Orthorhombic CuHfTiAs3 from first principles

This crystal was built from CuHfTiSb3 (Pmm2; itself made from CuTi2Sb3 by substitution) by replacing Sb by As.

How was it computed?
The geometry is from PBEsol (VASP, 500 eV cutoff) under symmetry constraints. Values from the machine-learned potential PET-OMat-S follow a separate relaxation.

Computing times, on virtual CPUs of a shared server
Method | k-points | One run
PBEsol (VASP) | 11×11×5 | 2.7 min on 1 CPU
PET-OMat-S | n/a | under 1 s on 1 CPU
One run is the wall time to compute the 6-atom cell from scratch, at fixed geometry with those k-points, plus any analysis of its bands, orbitals and charges, which differs between methods.

The density of states is a broadened average over interpolated bands, and can be 20% or more from the value at the Fermi level itself.

Where are the atoms?
data_CuHfTiAs3
_symmetry_space_group_name_H-M 'Pmm2'
_symmetry_Int_Tables_number 25
_cell_length_a 3.539
_cell_length_b 3.608
_cell_length_c 7.8
_cell_angle_alpha 90
_cell_angle_beta 90
_cell_angle_gamma 90
loop_
_atom_site_label
_atom_site_fract_x
_atom_site_fract_y
_atom_site_fract_z
Ti1 0 0.5 0.728
Cu1 0 0 0.9846
As1 0.5 0 0.6383
As2 0 0.5 0.3841
As3 0.5 0.5 0.9944
Hf1 0.5 0 0.2705

What is known of its stability?
At 0 K, PET-OMat-S finds no imaginary vibration in a supercell of 24 atoms.

What does the calculation predict?
Property | Method and value
Formation energy (eV/atom) | PBEsol gives −0.642, PET-OMat-S gives −0.566
Volume per atom (Å³) | PBEsol gives 16.60, PET-OMat-S gives 17.32
Bulk modulus (GPa) | PET-OMat-S gives 109
Density of states at E_F (states/eV per atom) | PBEsol gives 0.47

It has no band gap in PBEsol.